Relaxed structures: WRu5Al4

One point defect at a time was put into WRu5Al4: Ru-on-Al antisite (next to 5 Al, 8 Ru and 1 W); Ru vacancy (site 2 of 3); Ru-on-W antisite. The perfect cell has 40 atoms. Its lattice was held, and the atoms relaxed.

A neutral Ru-on-Al antisite (next to 5 Al, 8 Ru and 1 W) in WRu5Al4 (P4/mmm), 40-atom cell, relaxed in r2SCAN (doubtful: the result may have an error that comes from the set-up or the analysis):
{"group": "I4mm", "cell": {"a": 6.003, "c": 30.193}, "sites": [["Al", "2a", 0, 0, 0.2015], ["Al", "2a", 0, 0, 0.299], ["Al", "2a", 0, 0, 0.3952], ["Al", "2a", 0, 0, 0.6067], ["Al", "2a", 0, 0, 0.7023], ["Al", "2a", 0, 0, 0.7989], ["Al", "2a", 0, 0, 0.8951], ["Al", "4b", 0, 0.5, 0.1044], ["Al", "4b", 0, 0.5, 0.2014], ["Al", "4b", 0, 0.5, 0.2988], ["Al", "4b", 0, 0.5, 0.3953], ["Ru", "2a", 0, 0, 0.0996], ["Ru", "8c", 0.2399, 0.2399, 0.5524], ["Ru", "8c", 0.2473, 0.2473, 0.1506], ["Ru", "8c", 0.2481, 0.2481, 0.9485], ["Ru", "8c", 0.25, 0.25, 0.8491], ["Ru", "8c", 0.25, 0.25, 0.2497], ["W", "2a", 0, 0, 0.0036], ["W", "2a", 0, 0, 0.4973], ["W", "4b", 0, 0.5, 0.0002]]}

A neutral Ru vacancy (site 2 of 3) in WRu5Al4 (P4/mmm), 40-atom cell, relaxed in r2SCAN:
{"group": "I4mm", "cell": {"a": 6.003, "c": 30.193}, "sites": [["Al", "8c", 0.2455, 0.2455, 0.3534], ["Al", "8c", 0.2473, 0.2473, 0.9506], ["Al", "8c", 0.2481, 0.2481, 0.6458], ["Al", "8c", 0.2499, 0.2499, 0.5489], ["Ru", "2a", 0, 0, 0.0995], ["Ru", "2a", 0, 0, 0.1989], ["Ru", "2a", 0, 0, 0.4025], ["Ru", "2a", 0, 0, 0.5], ["Ru", "2a", 0, 0, 0.599], ["Ru", "2a", 0, 0, 0.7018], ["Ru", "2a", 0, 0, 0.8017], ["Ru", "2a", 0, 0, 0.8996], ["Ru", "2a", 0, 0, 0.9999], ["Ru", "4b", 0, 0.5, 0.0992], ["Ru", "4b", 0, 0.5, 0.1988], ["Ru", "4b", 0, 0.5, 0.3007], ["Ru", "4b", 0, 0.5, 0.3994], ["Ru", "4b", 0, 0.5, 0.4998], ["W", "8c", 0.2436, 0.2436, 0.2511]]}

A neutral Ru-on-W antisite in WRu5Al4 (P4/mmm), 40-atom cell, relaxed in r2SCAN:
{"group": "I4/mmm", "cell": {"a": 6.003, "c": 30.193}, "sites": [["Al", "4e", 0, 0, 0.104], ["Al", "4e", 0, 0, 0.2012], ["Al", "4e", 0, 0, 0.2989], ["Al", "4e", 0, 0, 0.3952], ["Al", "8g", 0, 0.5, 0.1045], ["Al", "8g", 0, 0.5, 0.2011], ["Ru", "2a", 0, 0, 0], ["Ru", "8f", 0.25, 0.25, 0.25], ["Ru", "16m", 0.2484, 0.2484, 0.4477], ["Ru", "16m", 0.2499, 0.2499, 0.1511], ["W", "2b", 0, 0, 0.5], ["W", "4c", 0, 0.5, 0]]}
